Computed properties of La2FeSiO6 (P-1)

La2FeSiO6 was built from La2NiSiO6 (P-1; itself made from LaCoO3 by substitution) by replacing Ni by Fe.

PBE: plane-wave DFT, gave the structure
SevenNet-l3i5: machine-learned potential, relaxed for itself
r2SCAN: meta-GGA DFT, at the PBE geometry

Computing times, on virtual CPUs of a shared Intel Xeon (Granite Rapids) server
Method | k-points | One run
PBE | 8×8×8 | 98 s on 12 CPUs
r2SCAN | 8×8×8 | 1.6 min on 16 CPUs
HSEsol | 4×4×4 | 10 min on 12 CPUs
SevenNet-l3i5 | n/a | 1.4 s on 1 CPU
One run is the wall time to compute the 10-atom cell from scratch, at fixed geometry with those k-points, plus any analysis of its bands, orbitals and charges, which differs between methods.

Bulk La2FeSiO6 was computed with parallel spins. At its relaxed geometry under PBE, the lower of two antiparallel starts ends about 20 meV per magnetic atom lower, so the moment, gap and stability given are not the ground state's.

Property | Method and value
Band gap (eV) | PBE gives 0.24, r2SCAN gives 1.01
Formation energy (eV/atom) | PBE gives −2.705
Spin moment per atom (μB) | PBE gives 0.40, r2SCAN gives 0.40
Volume per atom (Å³) | PBE gives 11.65, SevenNet-l3i5 gives 11.65
Bulk modulus (GPa) | SevenNet-l3i5 gives 152

The PBE gap is so narrow that the bands may be crossed or inverted.

At 0 K, SevenNet-l3i5 finds no imaginary vibration in a supercell of 80 atoms.

data_La2FeSiO6
_symmetry_space_group_name_H-M 'P-1'
_symmetry_Int_Tables_number 2
_cell_length_a 5.391
_cell_length_b 5.41
_cell_length_c 5.48
_cell_angle_alpha 60.77
_cell_angle_beta 61.1
_cell_angle_gamma 62.26
loop_
_atom_site_label
_atom_site_fract_x
_atom_site_fract_y
_atom_site_fract_z
O1 0.2384 0.2125 0.3345
O2 0.2866 0.6883 0.2737
O3 0.1622 0.2924 0.7921
Si1 0 0.5 0.5
Fe1 0.5 0 0
La1 0.7472 0.2529 0.2502